Magnetic moments of Co3PdSb8 (R-3)

The starting structure is that of Pd3AuSb8 (R-3), with Pd replaced by Co, and Au replaced by Pd.

Method
VASP relaxed the atoms and the lattice in PBE, with PBE PAW potentials (Co, Pd, Sb), a 520 eV cutoff, Gaussian smearing of 0.1 eV and 4×4×4 k-points along the computed cell's own vectors. The spins are collinear and spin–orbit coupling is left out, so no moment has an orbital part. An atom's moment is the part within a sphere round it, so the atoms' moments needn't add up to the cell's.

Computing times, on virtual CPUs of a shared Intel Xeon server
Method | k-points | Work | Runs | Total CPU time
PBE (VASP) | 4×4×4 | 1 cell of 12 atoms, relaxed | 6 | 5.3 h
A total includes any relaxation, mostly from another method's geometry, and further runs for band edges, spin states, other properties or references, whose cells and meshes can differ.

The PBE formation energy is against the pure elements, each relaxed by the same method, and has no fitted corrections. In a test on known compounds, such values lay typically 0.05 eV per atom from measured enthalpies, and over 0.18 in one case of ten. It doesn't show whether the crystal is stable against other compounds.

Results
Property | Method and value
Net spin moment of the 12-atom cell | PBE gives 0.00 μB
Formation energy | PBE gives −0.136 eV/atom
Volume | PBE gives 21.19 Å³ per atom

In PBE the state given has no atom with a moment of 0.1 μB or more, and no gap or one of under 0.1 eV. Its spins started with sizes of 2.5 μB on Co. The crystal was first relaxed from a start with parallel spins, and two other patterns of signs were then tried at that geometry. Both ended with much the same moments as the first. An order that wasn't tried may lie lower. The relaxation kept the symmetry of the atoms and their starting spins. Any distortions of under 0.02 Å were then averaged out.

Structure
The crystal is trigonal, R-3 (No. 148, hexagonal axes), with a = 9.111 Å, c = 10.614 Å. These and the sites are of the conventional cell, and the computed one has 12 atoms.

Element | Site | Position | Spin moment in PBE (μB)
Co | 9d | 0, 1/2, 1/2 | 0.00
Pd | 3b | 0, 0, 1/2 | 0.00
Sb | 6c | 0, 0, 0.1364 | 0.00
Sb | 18f | 0.0685, 0.3947, 0.0400 | 0.00